Relaxed structures: S

In pure S, every S atom was replaced by O, Se or Te. Each began in the structure of S, and the atoms and the lattice relaxed within its symmetry.

S (P3221), relaxed in LDA (GPAW) (doubtful: it relaxed to a cell whose proportions differ from the given one's by over 8%):
{"group": "P3_221", "cell": {"a": 7.097, "c": 4.327}, "sites": [["S", "3a", 0, 0.1216, "1/3"], ["S", "6c", 0.235, 0.7012, 0.1037]]}

O (P3221), unstable to distortion according to a learned potential, relaxed in HSE06+D3 (VASP):
{"group": "P3_221", "cell": {"a": 6.607, "c": 3.017}, "sites": [["O", "3a", 0, 0.0857, "1/3"], ["O", "6c", 0.2532, 0.6767, 0.0843]]}

O (P3221), unstable to distortion according to a learned potential, relaxed in rVV10 (our DFT code) (doubtful: it relaxed to a cell whose proportions differ from the given one's by over 8%):
{"group": "P3_221", "cell": {"a": 6.311, "c": 3.115}, "sites": [["O", "3a", 0, 0.0931, "1/3"], ["O", "6c", 0.2448, 0.6748, 0.0799]]}

O (P3221), unstable to distortion according to a learned potential, relaxed in r2SCAN+D3(BJ) (our DFT code):
{"group": "P3_221", "cell": {"a": 6.391, "c": 3.041}, "sites": [["O", "3a", 0, 0.0898, "1/3"], ["O", "6c", 0.2516, 0.6808, 0.0811]]}

Se (P3221), unstable to distortion according to a learned potential, relaxed in HSE06+D3 (VASP):
{"group": "P3_221", "cell": {"a": 8.187, "c": 4.829}, "sites": [["Se", "3a", 0, 0.1199, "1/3"], ["Se", "6c", 0.2239, 0.6832, 0.0892]]}

Te (P3221), unstable to distortion according to a learned potential, relaxed in HSE06+D3 (VASP):
{"group": "P3_221", "cell": {"a": 8.544, "c": 5.47}, "sites": [["Te", "3a", 0, 0.1397, "1/3"], ["Te", "6c", 0.2122, 0.6938, 0.0891]]}

Te (P3221), unstable to distortion according to a learned potential, relaxed in rVV10 (our DFT code):
{"group": "P3_221", "cell": {"a": 8.349, "c": 5.59}, "sites": [["Te", "3a", 0, 0.1505, "1/3"], ["Te", "6c", 0.2051, 0.697, 0.0968]]}

Te (P3221), unstable to distortion according to a learned potential, relaxed in LDA (GPAW):
{"group": "P3_221", "cell": {"a": 7.934, "c": 5.301}, "sites": [["Te", "3a", 0, 0.1607, "1/3"], ["Te", "6c", 0.2013, 0.7033, 0.0953]]}
